Relaxed structures: CeNi2Al3

In CeNi2Al3, every Ni atom was replaced by Fe, Co, Cu or Pt. Each began in the structure of CeNi2Al3, and the atoms and the lattice relaxed within its symmetry.

CeNi2Al3 (P6/mmm), relaxed in PBEsol (VASP):
{"group": "P6/mmm", "cell": {"a": 5.232, "c": 4.0}, "sites": [["Al", "3g", 0, 0.5, 0.5], ["Ce", "1a", 0, 0, 0], ["Ni", "2c", "1/3", "2/3", 0]]}

CeNi2Al3 (P6/mmm), relaxed in LDA (our DFT code):
{"group": "P6/mmm", "cell": {"a": 5.188, "c": 3.954}, "sites": [["Al", "3g", 0, 0.5, 0.5], ["Ce", "1a", 0, 0, 0], ["Ni", "2c", "1/3", "2/3", 0]]}

CeFe2Al3 (P6/mmm), spin-polarized, not the ground state, relaxed in LDA (our DFT code) (doubtful):
{"group": "P6/mmm", "cell": {"a": 5.165, "c": 3.953}, "sites": [["Al", "3g", 0, 0.5, 0.5], ["Ce", "1a", 0, 0, 0], ["Fe", "2c", "1/3", "2/3", 0]]}

CeFe2Al3 (P6/mmm), spin-polarized, not the ground state, relaxed in r2SCAN (our DFT code) (doubtful):
{"group": "P6/mmm", "cell": {"a": 5.283, "c": 4.198}, "sites": [["Al", "3g", 0, 0.5, 0.5], ["Ce", "1a", 0, 0, 0], ["Fe", "2c", "1/3", "2/3", 0]]}

CeCo2Al3 (P6/mmm), spin-polarized, relaxed in LDA (our DFT code):
{"group": "P6/mmm", "cell": {"a": 5.171, "c": 3.917}, "sites": [["Al", "3g", 0, 0.5, 0.5], ["Ce", "1a", 0, 0, 0], ["Co", "2c", "1/3", "2/3", 0]]}

CeCo2Al3 (P6/mmm), spin-polarized, relaxed in r2SCAN (our DFT code) (doubtful):
{"group": "P6/mmm", "cell": {"a": 5.263, "c": 4.016}, "sites": [["Al", "3g", 0, 0.5, 0.5], ["Ce", "1a", 0, 0, 0], ["Co", "2c", "1/3", "2/3", 0]]}

CeCu2Al3 (P6/mmm), spin-polarized, relaxed in LDA (our DFT code):
{"group": "P6/mmm", "cell": {"a": 5.292, "c": 4.002}, "sites": [["Al", "3g", 0, 0.5, 0.5], ["Ce", "1a", 0, 0, 0], ["Cu", "2c", "1/3", "2/3", 0]]}

CePt2Al3 (P6/mmm), relaxed in PBEsol (VASP):
{"group": "P6/mmm", "cell": {"a": 5.395, "c": 4.184}, "sites": [["Al", "3g", 0, 0.5, 0.5], ["Ce", "1a", 0, 0, 0], ["Pt", "2c", "1/3", "2/3", 0]]}

CePt2Al3 (P6/mmm), relaxed in LDA (our DFT code):
{"group": "P6/mmm", "cell": {"a": 5.361, "c": 4.151}, "sites": [["Al", "3g", 0, 0.5, 0.5], ["Ce", "1a", 0, 0, 0], ["Pt", "2c", "1/3", "2/3", 0]]}

CePt2Al3 (P6/mmm), relaxed in r2SCAN (our DFT code):
{"group": "P6/mmm", "cell": {"a": 5.427, "c": 4.198}, "sites": [["Al", "3g", 0, 0.5, 0.5], ["Ce", "1a", 0, 0, 0], ["Pt", "2c", "1/3", "2/3", 0]]}

CePt2Al3 (P6/mmm), held on the lattice of CeNi2Al3, relaxed in PBEsol (VASP):
{"group": "P6/mmm", "cell": {"a": 5.232, "c": 4.0}, "sites": [["Al", "3g", 0, 0.5, 0.5], ["Ce", "1a", 0, 0, 0], ["Pt", "2c", "1/3", "2/3", 0]]}

CePt2Al3 (P6/mmm), held on the lattice of CeNi2Al3, relaxed in LDA (our DFT code):
{"group": "P6/mmm", "cell": {"a": 5.188, "c": 3.955}, "sites": [["Al", "3g", 0, 0.5, 0.5], ["Ce", "1a", 0, 0, 0], ["Pt", "2c", "1/3", "2/3", 0]]}

CePt2Al3 (P6/mmm), held on the lattice of CeNi2Al3, relaxed in r2SCAN (our DFT code):
{"group": "P6/mmm", "cell": {"a": 5.253, "c": 4.019}, "sites": [["Al", "3g", 0, 0.5, 0.5], ["Ce", "1a", 0, 0, 0], ["Pt", "2c", "1/3", "2/3", 0]]}
